Relaxed structures: SrMgOS

Hydrostatic pressure was applied to SrMgOS. The atoms and the lattice relaxed at each pressure.

SrMgOS (R3m), unstable to distortion according to a learned potential, relaxed in PBE (VASP):
{"group": "R3m", "cell": {"a": 3.714, "c": 18.135}, "sites": [["Mg", "3a", 0, 0, 0.7458], ["O", "3a", 0, 0, 0.004], ["S", "3a", 0, 0, 0.4849], ["Sr", "3a", 0, 0, 0.2654]]}

SrMgOS (R3m), at 4 GPa, relaxed in PBE (VASP):
{"group": "R3m", "cell": {"a": 3.645, "c": 17.854}, "sites": [["Mg", "3a", 0, 0, 0.2557], ["O", "3a", 0, 0, 0.9943], ["S", "3a", 0, 0, 0.5147], ["Sr", "3a", 0, 0, 0.7353]]}

SrMgOS (R3m), at 8 GPa, relaxed in PBE (VASP):
{"group": "R3m", "cell": {"a": 3.589, "c": 17.643}, "sites": [["Mg", "3a", 0, 0, 0.2568], ["O", "3a", 0, 0, 0.993], ["S", "3a", 0, 0, 0.5144], ["Sr", "3a", 0, 0, 0.7358]]}

SrMgOS (R3m), at 12 GPa, relaxed in PBE (VASP):
{"group": "R3m", "cell": {"a": 3.541, "c": 17.472}, "sites": [["Mg", "3a", 0, 0, 0.7424], ["O", "3a", 0, 0, 0.0079], ["S", "3a", 0, 0, 0.4857], ["Sr", "3a", 0, 0, 0.2639]]}

SrMgOS (R3m), at 16 GPa, relaxed in PBE (VASP):
{"group": "R3m", "cell": {"a": 3.499, "c": 17.331}, "sites": [["Mg", "3a", 0, 0, 0.7418], ["O", "3a", 0, 0, 0.0087], ["S", "3a", 0, 0, 0.4858], ["Sr", "3a", 0, 0, 0.2637]]}
